Computed properties of Zn2Hg2SSe3 (R3m)

This crystal was derived from Cd2Hg2SSe3 (R3m; itself made from CdSe by substitution) by replacing Cd by Zn.

The geometry is from r2SCAN (VASP, 450 eV cutoff) under symmetry constraints. Single-point runs followed with the hybrid HSE06 (VASP). Values from PBEsol (Quantum ESPRESSO) follow a separate relaxation.

Computing times, on virtual CPUs of a shared AMD EPYC server
Method | k-points | One run
r2SCAN (VASP) | 6×6×6 | not given
PBEsol (Quantum ESPRESSO) | 6×6×6 | 2.6 min on 8 CPUs
PBE0 (VASP) | 4×4×4 | not given
HSE06 (VASP) | 4×4×4 | not given
One run is the wall time to compute the 8-atom cell from scratch, at fixed geometry with those k-points, plus any analysis of its bands, orbitals and charges, which differs between methods. Semilocal runs correct the energies, forces and stresses of HSE06 (VASP) for a coarse k-mesh, and a single run's time leaves them out.

Spin-orbit coupling is left out of the properties listed below, though the crystal holds Hg. The formation energy's elemental references include the S8 molecule. The HSE06 k-mesh is coarse, which can put its gap about 0.1 eV off.

Property | r2SCAN | HSE06 | PBEsol
Band gap (eV) | 0.04 | 0.55 | 0.00
Formation energy (eV/atom) | −0.514 | n/a | −0.409
Volume per atom (Å³) | 25.17 | n/a | 24.62

The r2SCAN gap is so narrow that the bands may be crossed or inverted. PBE0 typically makes a semiconductor's gap 0.5 eV too wide. The hybrid PBE0 in the program VASP disagrees on the band gap, giving 1.18 eV. mBJ in the program VASP has no result, as it failed a test of convergence.

At 0 K, the machine-learned potential PET-MAD-S 1.6 finds no imaginary vibration in a supercell of 32 atoms.

{"space_group": "R3m (No. 160, hexagonal axes)", "abc_angstrom": [4.116, 4.116, 41.181], "angles": [90, 90, 120], "sites": [["S", "3a", 0, 0, 0.8119], ["Se", "3a", 0, 0, 0.3113], ["Se", "3a", 0, 0, 0.5534], ["Se", "3a", 0, 0, 0.07], ["Zn", "3a", 0, 0, 0.4943], ["Zn", "3a", 0, 0, 0.7554], ["Hg", "3a", 0, 0, 0.006], ["Hg", "3a", 0, 0, 0.2477]]}